Relaxed structures: Ag3Zn3Sn2

In Ag3Zn3Sn2, one Sn atom in 8 (site 2 of 2) was replaced by Al, Cd or Bi. All runs used one cell of 32 atoms, in which the atoms and the lattice relaxed.

Ag3Zn3Sn2 (Pmm2), relaxed in r2SCAN:
{"group": "Pmm2", "cell": {"a": 4.473, "b": 5.949, "c": 5.609}, "sites": [["Ag", "1b", 0, 0.5, 0.713], ["Ag", "2h", 0.5, 0.2454, 0.8657], ["Sn", "1a", 0, 0, 0.6272], ["Sn", "1d", 0.5, 0.5, 0.3584], ["Zn", "1c", 0.5, 0, 0.2739], ["Zn", "2g", 0, 0.2448, 0.148]]}

Ag3Zn3Sn2 (Pmm2), relaxed in PBE:
{"group": "Pmm2", "cell": {"a": 4.672, "b": 5.937, "c": 5.573}, "sites": [["Ag", "1b", 0, 0.5, 0.7113], ["Ag", "2h", 0.5, 0.2466, 0.8625], ["Sn", "1a", 0, 0, 0.6258], ["Sn", "1d", 0.5, 0.5, 0.369], ["Zn", "1c", 0.5, 0, 0.2778], ["Zn", "2g", 0, 0.2495, 0.1456]]}

Al substituting for Sn (site 2 of 2) in Ag3Zn3Sn2 (Pmm2), 1 in 8, relaxed in r2SCAN:
{"group": "Imm2", "cell": {"a": 9.244, "b": 11.943, "c": 10.542}, "sites": [["Ag", "4c", 0.2485, 0.5, 0.6039], ["Ag", "4c", 0.2499, 0.5, 0.0841], ["Ag", "4d", 0, 0.1276, 0.6889], ["Ag", "4d", 0, 0.1286, 0.1758], ["Ag", "4d", 0, 0.3749, 0.1549], ["Ag", "4d", 0, 0.379, 0.7003], ["Al", "2b", 0, 0.5, 0.9265], ["Sn", "2a", 0, 0, 0.4213], ["Sn", "2a", 0, 0, 0.9272], ["Sn", "2b", 0, 0.5, 0.4277], ["Sn", "8e", 0.2378, 0.2549, 0.5697], ["Zn", "4d", 0, 0.2553, 0.9108], ["Zn", "4d", 0, 0.2563, 0.3802], ["Zn", "8e", 0.2446, 0.3771, 0.319], ["Zn", "8e", 0.2464, 0.3783, 0.8361]]}

Al substituting for Sn (site 2 of 2) in Ag3Zn3Sn2 (Pmm2), 1 in 8, relaxed in PBE:
{"group": "Imm2", "cell": {"a": 9.501, "b": 12.091, "c": 10.524}, "sites": [["Ag", "4c", 0.2468, 0.5, 0.5842], ["Ag", "4c", 0.2496, 0.5, 0.0997], ["Ag", "4d", 0, 0.1276, 0.6767], ["Ag", "4d", 0, 0.1278, 0.1858], ["Ag", "4d", 0, 0.3747, 0.6579], ["Ag", "4d", 0, 0.3798, 0.1973], ["Al", "2b", 0, 0.5, 0.429], ["Sn", "2a", 0, 0, 0.4284], ["Sn", "2a", 0, 0, 0.9268], ["Sn", "2b", 0, 0.5, 0.9289], ["Sn", "8e", 0.2396, 0.255, 0.0698], ["Zn", "4d", 0, 0.2547, 0.8845], ["Zn", "4d", 0, 0.2557, 0.4098], ["Zn", "8e", 0.2452, 0.3806, 0.3344], ["Zn", "8e", 0.246, 0.3772, 0.8196]]}

Cd substituting for Sn (site 2 of 2) in Ag3Zn3Sn2 (Pmm2), 1 in 8, relaxed in r2SCAN:
{"group": "Imm2", "cell": {"a": 8.905, "b": 11.968, "c": 11.147}, "sites": [["Ag", "4c", 0.2307, 0, 0.5832], ["Ag", "4c", 0.2446, 0.5, 0.6365], ["Ag", "4d", 0, 0.1255, 0.7044], ["Ag", "4d", 0, 0.1376, 0.1638], ["Ag", "4d", 0, 0.3691, 0.7134], ["Ag", "4d", 0, 0.3772, 0.1421], ["Cd", "2b", 0, 0.5, 0.9229], ["Sn", "2a", 0, 0, 0.3986], ["Sn", "2a", 0, 0, 0.9348], ["Sn", "2b", 0, 0.5, 0.4512], ["Sn", "8e", 0.2251, 0.2515, 0.567], ["Zn", "4d", 0, 0.2454, 0.9177], ["Zn", "4d", 0, 0.2705, 0.362], ["Zn", "8e", 0.2337, 0.39, 0.3112], ["Zn", "8e", 0.2423, 0.1505, 0.3334]]}

Cd substituting for Sn (site 2 of 2) in Ag3Zn3Sn2 (Pmm2), 1 in 8, relaxed in PBE:
{"group": "Imm2", "cell": {"a": 9.062, "b": 12.085, "c": 11.257}, "sites": [["Ag", "4c", 0.2378, 0, 0.591], ["Ag", "4c", 0.2444, 0.5, 0.6256], ["Ag", "4d", 0, 0.126, 0.7019], ["Ag", "4d", 0, 0.1326, 0.1671], ["Ag", "4d", 0, 0.3719, 0.7108], ["Ag", "4d", 0, 0.373, 0.1454], ["Cd", "2b", 0, 0.5, 0.9271], ["Sn", "2a", 0, 0, 0.4174], ["Sn", "2a", 0, 0, 0.9375], ["Sn", "2b", 0, 0.5, 0.4509], ["Sn", "8e", 0.2256, 0.2535, 0.5637], ["Zn", "4d", 0, 0.2473, 0.9137], ["Zn", "4d", 0, 0.2638, 0.3627], ["Zn", "8e", 0.235, 0.3862, 0.3131], ["Zn", "8e", 0.2425, 0.1396, 0.3309]]}

Bi substituting for Sn (site 2 of 2) in Ag3Zn3Sn2 (Pmm2), 1 in 8, relaxed in r2SCAN:
{"group": "Imm2", "cell": {"a": 8.845, "b": 11.664, "c": 11.785}, "sites": [["Ag", "4c", 0.2491, 0.5, 0.6135], ["Ag", "4c", 0.2496, 0, 0.6178], ["Ag", "4d", 0, 0.1284, 0.6833], ["Ag", "4d", 0, 0.1285, 0.1818], ["Ag", "4d", 0, 0.3709, 0.6842], ["Ag", "4d", 0, 0.3715, 0.1887], ["Bi", "2b", 0, 0.5, 0.9345], ["Sn", "2a", 0, 0, 0.4354], ["Sn", "2a", 0, 0, 0.94], ["Sn", "2b", 0, 0.5, 0.4403], ["Sn", "8e", 0.2494, 0.252, 0.0568], ["Zn", "4d", 0, 0.2454, 0.8801], ["Zn", "4d", 0, 0.2501, 0.383], ["Zn", "8e", 0.2468, 0.1342, 0.3154], ["Zn", "8e", 0.2491, 0.1228, 0.824]]}

Bi substituting for Sn (site 2 of 2) in Ag3Zn3Sn2 (Pmm2), 1 in 8, relaxed in PBE:
{"group": "Imm2", "cell": {"a": 9.058, "b": 11.794, "c": 11.809}, "sites": [["Ag", "4c", 0.2493, 0.5, 0.6088], ["Ag", "4c", 0.2498, 0.5, 0.1211], ["Ag", "4d", 0, 0.1278, 0.1794], ["Ag", "4d", 0, 0.1283, 0.684], ["Ag", "4d", 0, 0.3717, 0.1907], ["Ag", "4d", 0, 0.372, 0.6817], ["Bi", "2b", 0, 0.5, 0.9421], ["Sn", "2a", 0, 0, 0.4441], ["Sn", "2a", 0, 0, 0.9413], ["Sn", "2b", 0, 0.5, 0.4407], ["Sn", "8e", 0.2493, 0.2531, 0.0564], ["Zn", "4d", 0, 0.2462, 0.3837], ["Zn", "4d", 0, 0.2485, 0.8803], ["Zn", "8e", 0.247, 0.1282, 0.3129], ["Zn", "8e", 0.2486, 0.1264, 0.8239]]}
